Relaxed structures: CaGeO3

In CaGeO3, one Ge atom in 8 was replaced by B, In or Bi. All runs used one cell of 40 atoms, in which the atoms and the lattice relaxed.

CaGeO3 (Pnma), relaxed in r2SCAN:
{"group": "Pnma", "cell": {"a": 5.286, "b": 7.448, "c": 5.261}, "sites": [["Ca", "4c", 0.035, 0.25, 0.493], ["Ge", "4a", 0, 0, 0], ["O", "4c", 0.0118, 0.75, 0.0676], ["O", "8d", 0.2146, 0.5352, 0.7137]]}

B substituting for Ge in CaGeO3 (Pnma), 1 in 8, spin-polarized, relaxed in r2SCAN:
40
Lattice="-5.3323 -0.0056 -5.2231 5.4033 -0.0491 -5.2943 0.0661 -7.4581 -5.2975" pbc="T T T"
Ca 0.381 -5.764 -13.364
O -0.001 -5.721 -11.032
Ca -2.522 -5.777 -10.602
Ge 0.081 -4.01 -10.588
B 4.843 -7.324 -10.494
Ca 2.906 -5.491 -10.481
O 0.219 -1.105 -10.171
O 1.632 -7.205 -9.575
O 1.543 -3.823 -9.467
O -3.744 -4.118 -9.399
O -3.586 -7.254 -9.289
O 4.151 -7.094 -9.168
O 4.313 -4.076 -9.054
O -1.003 -7.254 -8.993
O -0.995 -4.078 -9.037
O -2.409 -1.975 -8.372
O 2.868 -1.96 -8.195
Ca -0.054 -1.959 -7.961
Ge -2.569 -3.777 -7.923
Ge 2.802 -3.759 -7.91
Ca 0.293 -5.736 -7.794
Ge 2.789 -0.062 -7.83
O 2.671 -5.538 -7.655
O -2.634 -5.596 -7.482
O 1.21 -0.381 -6.801
O 1.191 -3.576 -6.733
O -4.148 -3.442 -6.733
O -1.457 -3.496 -6.369
O 3.972 -3.43 -6.355
O -1.401 -0.353 -6.434
O 3.862 -0.321 -6.301
O -0.054 -5.901 -5.529
Ca 2.458 -1.949 -5.385
Ca -2.946 -1.73 -5.324
Ge 0.048 -0.095 -5.286
Ge 0.028 -3.721 -5.233
O 0.161 -1.921 -4.828
Ge 2.717 -0.098 -2.779
Ca -0.138 -1.788 -2.491
O 1.376 -0.266 -1.695

B substituting for Ge in CaGeO3 (Pnma), 1 in 8, spin-polarized, relaxed in PBEsol:
40
Lattice="-5.3483 -0.0087 -5.2216 5.4165 -0.0502 -5.2898 0.0634 -7.458 -5.2975" pbc="T T T"
Ca 0.403 -5.77 -13.372
O -0.038 -5.724 -11.067
Ca -2.482 -5.77 -10.584
Ge 0.08 -4.011 -10.588
B 4.852 -7.332 -10.484
Ca 2.937 -5.487 -10.468
O 0.224 -1.103 -10.147
O 1.64 -7.176 -9.591
O 1.563 -3.838 -9.48
O -3.739 -4.139 -9.412
O -3.584 -7.238 -9.306
O 4.166 -7.07 -9.159
O -0.998 -7.235 -8.977
O -0.981 -4.102 -9.016
O 4.334 -4.102 -9.03
O -2.394 -1.976 -8.4
O 2.881 -1.958 -8.22
Ca -0.071 -1.965 -7.962
Ge -2.578 -3.777 -7.919
Ge 2.807 -3.764 -7.902
Ca 0.313 -5.742 -7.789
Ge 2.795 -0.066 -7.822
O 2.655 -5.549 -7.62
O -2.662 -5.598 -7.454
O 1.196 -0.401 -6.817
O 1.176 -3.557 -6.747
O -4.177 -3.424 -6.748
O -1.425 -0.381 -6.414
O -1.482 -3.48 -6.349
O 3.963 -3.415 -6.337
O 3.866 -0.343 -6.281
O -0.064 -5.903 -5.544
Ca 2.444 -1.951 -5.388
Ca -2.988 -1.73 -5.329
Ge 0.044 -0.099 -5.283
Ge 0.026 -3.729 -5.231
O 0.178 -1.925 -4.792
Ge 2.723 -0.096 -2.775
Ca -0.164 -1.788 -2.48
O 1.361 -0.29 -1.706

B substituting for Ge in CaGeO3 (Pnma), 1 in 8, spin-polarized, relaxed in HSE06:
40
Lattice="-5.3286 -0.0053 -5.2133 5.4043 -0.052 -5.2893 0.0706 -7.467 -5.2918" pbc="T T T"
Ca 0.388 -5.78 -13.354
O 0.007 -5.733 -11.019
Ca -2.524 -5.795 -10.589
Ge 0.087 -4.027 -10.576
B 4.842 -7.318 -10.482
Ca 2.902 -5.492 -10.467
O 0.238 -1.076 -10.137
O 1.635 -7.219 -9.565
O 1.538 -3.821 -9.457
O -3.743 -4.125 -9.382
O -3.578 -7.269 -9.276
O 4.142 -7.094 -9.164
O -0.995 -7.272 -8.982
O -0.993 -4.089 -9.027
O 4.315 -4.079 -9.048
O -2.398 -1.983 -8.365
O 2.87 -1.97 -8.173
Ge -2.564 -3.788 -7.912
Ge 2.809 -3.764 -7.898
Ca -0.043 -1.971 -7.941
Ca 0.297 -5.75 -7.783
Ge 2.794 -0.061 -7.82
O 2.67 -5.534 -7.649
O -2.631 -5.603 -7.47
O 1.217 -0.385 -6.79
O 1.195 -3.584 -6.717
O -4.137 -3.447 -6.72
O -1.451 -3.505 -6.363
O -1.393 -0.354 -6.43
O 3.987 -3.431 -6.348
O 3.871 -0.324 -6.293
O -0.057 -5.902 -5.519
Ca 2.461 -1.953 -5.388
Ca -2.937 -1.73 -5.313
Ge 0.05 -0.099 -5.28
Ge 0.03 -3.723 -5.225
O 0.165 -1.925 -4.826
Ge 2.717 -0.113 -2.786
Ca -0.133 -1.79 -2.491
O 1.385 -0.27 -1.699

In substituting for Ge in CaGeO3 (Pnma), 1 in 8, relaxed in r2SCAN:
{"group": "P-1", "cell": {"a": 7.553, "b": 7.558, "c": 9.219, "alpha": 114.02, "beta": 113.8, "gamma": 90.47}, "sites": [["Ca", "2i", 0.1387, 0.5981, 0.7469], ["Ca", "2i", 0.1492, 0.1121, 0.7499], ["Ca", "2i", 0.3556, 0.3963, 0.2552], ["Ca", "2i", 0.3625, 0.8977, 0.2531], ["Ge", "1c", 0, 0.5, 0], ["Ge", "1d", 0.5, 0, 0], ["Ge", "1e", 0.5, 0.5, 0], ["Ge", "2i", 0.249, 0.7509, 0.5008], ["Ge", "2i", 0.252, 0.2506, 0.5048], ["In", "1a", 0, 0, 0], ["O", "2i", 0.0198, 0.239, 0.5437], ["O", "2i", 0.0205, 0.7102, 0.9589], ["O", "2i", 0.1064, 0.0869, 0.2712], ["O", "2i", 0.1673, 0.6594, 0.2545], ["O", "2i", 0.1998, 0.4827, 0.4666], ["O", "2i", 0.2386, 0.4405, 0.9695], ["O", "2i", 0.293, 0.0652, 0.0449], ["O", "2i", 0.3057, 0.0211, 0.5447], ["O", "2i", 0.3231, 0.8479, 0.7465], ["O", "2i", 0.4009, 0.4147, 0.7488], ["O", "2i", 0.4722, 0.7616, 0.0329], ["O", "2i", 0.4857, 0.2677, 0.4669]]}

In substituting for Ge in CaGeO3 (Pnma), 1 in 8, relaxed in PBEsol:
{"group": "P-1", "cell": {"a": 7.559, "b": 7.563, "c": 9.217, "alpha": 113.96, "beta": 113.68, "gamma": 90.72}, "sites": [["Ca", "2i", 0.1405, 0.5946, 0.7471], ["Ca", "2i", 0.1528, 0.1106, 0.7501], ["Ca", "2i", 0.3518, 0.3982, 0.2551], ["Ca", "2i", 0.3608, 0.9012, 0.253], ["Ge", "1c", 0, 0.5, 0], ["Ge", "1d", 0.5, 0, 0], ["Ge", "1e", 0.5, 0.5, 0], ["Ge", "2i", 0.249, 0.7508, 0.5009], ["Ge", "2i", 0.252, 0.2505, 0.5046], ["In", "1a", 0, 0, 0], ["O", "2i", 0.021, 0.2372, 0.5466], ["O", "2i", 0.0219, 0.7095, 0.9561], ["O", "2i", 0.1052, 0.0815, 0.2708], ["O", "2i", 0.1716, 0.6601, 0.2543], ["O", "2i", 0.1944, 0.4804, 0.4631], ["O", "2i", 0.2369, 0.4364, 0.967], ["O", "2i", 0.2947, 0.0692, 0.0487], ["O", "2i", 0.3105, 0.0229, 0.5479], ["O", "2i", 0.3188, 0.8467, 0.7467], ["O", "2i", 0.4021, 0.4193, 0.7488], ["O", "2i", 0.4712, 0.7632, 0.0359], ["O", "2i", 0.4845, 0.2699, 0.464]]}

In substituting for Ge in CaGeO3 (Pnma), 1 in 8, relaxed in HSE06:
{"group": "P-1", "cell": {"a": 7.548, "b": 7.55, "c": 9.21, "alpha": 113.78, "beta": 114.02, "gamma": 90.49}, "sites": [["Ca", "2i", 0.1028, 0.6369, 0.7463], ["Ca", "2i", 0.1126, 0.1497, 0.7493], ["Ca", "2i", 0.3969, 0.3557, 0.2554], ["Ca", "2i", 0.4028, 0.8617, 0.2542], ["Ge", "1c", 0, 0.5, 0], ["Ge", "1d", 0.5, 0, 0], ["Ge", "1e", 0.5, 0.5, 0], ["Ge", "2i", 0.2491, 0.7505, 0.4993], ["Ge", "2i", 0.2507, 0.2528, 0.5047], ["In", "1a", 0, 0, 0], ["O", "2i", 0.0213, 0.306, 0.545], ["O", "2i", 0.0653, 0.2932, 0.0447], ["O", "2i", 0.0857, 0.107, 0.2712], ["O", "2i", 0.1518, 0.6763, 0.2534], ["O", "2i", 0.2383, 0.5271, 0.9668], ["O", "2i", 0.2384, 0.0188, 0.5421], ["O", "2i", 0.2679, 0.4859, 0.4669], ["O", "2i", 0.2901, 0.9796, 0.0418], ["O", "2i", 0.3407, 0.8329, 0.7454], ["O", "2i", 0.4148, 0.4003, 0.7484], ["O", "2i", 0.4413, 0.2387, 0.9696], ["O", "2i", 0.4824, 0.1995, 0.4663]]}

Bi substituting for Ge in CaGeO3 (Pnma), 1 in 8, spin-polarized, relaxed in r2SCAN:
{"group": "P-1", "cell": {"a": 7.59, "b": 7.607, "c": 9.258, "alpha": 114.02, "beta": 113.7, "gamma": 90.64}, "sites": [["Bi", "1a", 0, 0, 0], ["Ca", "2i", 0.1425, 0.5903, 0.7428], ["Ca", "2i", 0.1574, 0.1153, 0.7477], ["Ca", "2i", 0.3607, 0.4072, 0.2619], ["Ca", "2i", 0.3681, 0.8949, 0.2583], ["Ge", "1c", 0, 0.5, 0], ["Ge", "1d", 0.5, 0, 0], ["Ge", "1e", 0.5, 0.5, 0], ["Ge", "2i", 0.2474, 0.7513, 0.5013], ["Ge", "2i", 0.2525, 0.2501, 0.5055], ["O", "2i", 0.0211, 0.24, 0.5451], ["O", "2i", 0.0248, 0.7046, 0.9531], ["O", "2i", 0.105, 0.0768, 0.2741], ["O", "2i", 0.1693, 0.6591, 0.2542], ["O", "2i", 0.199, 0.4799, 0.4647], ["O", "2i", 0.238, 0.436, 0.9697], ["O", "2i", 0.3006, 0.076, 0.0538], ["O", "2i", 0.3064, 0.0204, 0.5456], ["O", "2i", 0.3178, 0.8478, 0.7474], ["O", "2i", 0.4014, 0.412, 0.7487], ["O", "2i", 0.4685, 0.7625, 0.0335], ["O", "2i", 0.4842, 0.2664, 0.4649]]}

Bi substituting for Ge in CaGeO3 (Pnma), 1 in 8, spin-polarized, relaxed in PBEsol:
{"group": "P-1", "cell": {"a": 7.599, "b": 7.616, "c": 9.257, "alpha": 113.98, "beta": 113.57, "gamma": 90.89}, "sites": [["Bi", "1a", 0, 0, 0], ["Ca", "2i", 0.1441, 0.5877, 0.743], ["Ca", "2i", 0.1605, 0.1143, 0.7477], ["Ca", "2i", 0.3575, 0.4089, 0.2617], ["Ca", "2i", 0.3668, 0.8981, 0.2582], ["Ge", "1c", 0, 0.5, 0], ["Ge", "1d", 0.5, 0, 0], ["Ge", "1e", 0.5, 0.5, 0], ["Ge", "2i", 0.2473, 0.7511, 0.5013], ["Ge", "2i", 0.2525, 0.2502, 0.505], ["O", "2i", 0.0223, 0.2387, 0.5477], ["O", "2i", 0.0253, 0.7038, 0.9504], ["O", "2i", 0.1041, 0.0713, 0.2737], ["O", "2i", 0.1736, 0.6598, 0.2542], ["O", "2i", 0.1942, 0.4779, 0.4615], ["O", "2i", 0.2363, 0.4328, 0.9674], ["O", "2i", 0.3026, 0.0785, 0.0579], ["O", "2i", 0.3104, 0.0217, 0.548], ["O", "2i", 0.3136, 0.8469, 0.7477], ["O", "2i", 0.4025, 0.416, 0.7486], ["O", "2i", 0.4687, 0.7638, 0.0363], ["O", "2i", 0.4829, 0.2686, 0.4623]]}

Bi substituting for Ge in CaGeO3 (Pnma), 1 in 8, spin-polarized, relaxed in HSE06:
{"group": "P-1", "cell": {"a": 7.58, "b": 7.596, "c": 9.247, "alpha": 114.04, "beta": 113.67, "gamma": 90.65}, "sites": [["Bi", "1a", 0, 0, 0], ["Ca", "2i", 0.1422, 0.5907, 0.7427], ["Ca", "2i", 0.157, 0.1154, 0.7474], ["Ca", "2i", 0.3617, 0.4067, 0.2619], ["Ca", "2i", 0.3686, 0.894, 0.2584], ["Ge", "1c", 0, 0.5, 0], ["Ge", "1d", 0.5, 0, 0], ["Ge", "1e", 0.5, 0.5, 0], ["Ge", "2i", 0.2475, 0.7512, 0.5013], ["Ge", "2i", 0.2523, 0.2501, 0.5052], ["O", "2i", 0.0209, 0.2403, 0.5445], ["O", "2i", 0.025, 0.7058, 0.9541], ["O", "2i", 0.1052, 0.0773, 0.2732], ["O", "2i", 0.1692, 0.6582, 0.2542], ["O", "2i", 0.1999, 0.4802, 0.4653], ["O", "2i", 0.2381, 0.4367, 0.9699], ["O", "2i", 0.2993, 0.0746, 0.0526], ["O", "2i", 0.3056, 0.0201, 0.5449], ["O", "2i", 0.3186, 0.8482, 0.7473], ["O", "2i", 0.4007, 0.4117, 0.7485], ["O", "2i", 0.4692, 0.7623, 0.0332], ["O", "2i", 0.4843, 0.2662, 0.4655]]}
